DyFe2Ru3 (Cmmm)

DyFe2Ru3 was derived from DyFe5 (P6/mmm) by replacing 60% of the Fe by Ru in an ordered pattern.

Method
The geometry is from PBE (420 eV cutoff) under symmetry constraints. Values from the machine-learned potential MACE-MPA-0 follow a separate relaxation.

Computing times, on virtual CPUs of a shared Intel Xeon (Granite Rapids) server
Method | k-points | One run
PBE | 9×9×10 | 80 s on 8 CPUs
MACE-MPA-0 | n/a | under 1 s on 1 CPU
One run is the wall time to compute the 6-atom cell from scratch, at fixed geometry with those k-points, plus any analysis of its bands, orbitals and charges, which differs between methods.

PBE: Without U the 4f levels lie too near the Fermi level. The density of states is a broadened average over interpolated bands, and can be 20% or more from the value at the Fermi level itself. Bulk DyFe2Ru3 was computed with parallel spins. At its relaxed geometry under PBE, the lower of two antiparallel starts ends within 15 meV per magnetic atom, so the true order is left open.

Structure
The crystal is orthorhombic (Cmmm). Its primitive cell in POSCAR format:
DyFe2Ru3
1.0
0 -4.388 2.7083
0 4.2365 2.446
-4.2491 0 0
Fe Ru Dy
2 3 1
Direct
0.5 0.5 0.5
0.5 0 0.5
0.6256 0.3128 0
0 0.5 0.5
0.3744 0.6872 0
0 0 0

Properties
Property | Method and value
Formation energy (eV/atom) | PBE gives 0.024, MACE-MPA-0 gives −0.015
Spin moment per atom (μB) | PBE gives 1.51
Volume per atom (Å³) | PBE gives 15.73, MACE-MPA-0 gives 16.09
Bulk modulus (GPa) | MACE-MPA-0 gives 156
Density of states within 0.4 eV of E_F (states/eV per atom) | PBE gives 1.68

It has no band gap in PBE, and the states at the Fermi level are mainly Dy f, Ru d and Fe d.

Stability
At 0 K, MACE-MPA-0 finds it unstable, with imaginary vibration in a supercell of 48 atoms (down to 34i cm⁻¹). In PBE it is unstable against its elements.